MgThN2 (Pmmn)

The starting structure is a calculated one from the Alexandria database (agm005794823).

HSE06: hybrid DFT (our DFT code), gave the structure
r2SCAN: meta-GGA DFT (our DFT code), relaxed for itself
rVV10+SOC: plane-wave DFT (our DFT code), relaxed for itself
PET-OMat-S+D3(BJ): machine-learned potential, relaxed for itself

Computing times, on virtual CPUs of a shared AMD EPYC server
Method | k-points | One run
HSE06 (our DFT code) | 7×6×4 | 74 s on 2 CPUs
HSE06 (VASP) | 4×4×2 | not given
r2SCAN (our DFT code) | 7×6×4 | 52 s on 1 CPU
rVV10+SOC (our DFT code) | 7×6×4 | 56 s on 1 CPU
revTPSS (VASP) | 7×6×4 | not given
TASK (VASP) | 7×6×4 | not given
RS-DDH (VASP) | 4×4×2 | not given
PET-OMat-S+D3(BJ) | n/a | under 1 s on 1 CPU
One run is the wall time to compute the 8-atom cell from scratch, at fixed geometry with those k-points, plus any analysis of its bands, orbitals and charges, which differs between methods. One run of RS-DDH (VASP) leaves out the run for its permittivity. Semilocal runs correct the energies, forces and stresses of HSE06 (VASP) for a coarse k-mesh, and a single run's time leaves them out.

The crystal is orthorhombic, Pmmn (No. 59, origin choice 1), with a = 3.677 Å, b = 4.305 Å, c = 7.940 Å. Its sites are N 2b (0, 1/2, 0.112), 2b (1/2, 0, 0.455); Mg 2a (0, 0, 0.048); Th 2a (0, 0, 0.647). Th has 6 N at 2.30 to 2.65 Å; Mg has 4 N at 2.21 to 2.24 Å.

At 0 K, PBEsol in the program VASP finds no imaginary vibration at the zone centre.

Property | HSE06 | r2SCAN | rVV10+SOC | PET-OMat-S+D3(BJ)
Band gap (eV) | 1.91 | 1.41 | 0.91 | n/a
Formation energy (eV/atom) | −1.276 | −1.416 | −1.327 | −1.365
Volume per atom (Å³) | 15.71 | 15.87 | 16.18 | 15.41
Bulk modulus (GPa) | n/a | n/a | 100 | 97
Harmonic-mean electron mass (m_e) | n/a | 0.356 | 0.300 | n/a
Harmonic-mean hole mass (m_e) | n/a | 1.27 | 1.30 | n/a
Shear modulus (GPa) | n/a | n/a | 53 | 51
Debye temperature from elasticity (K) | n/a | n/a | 353 | 345

In HSE06 the gap is direct; the valence edge is mainly N p.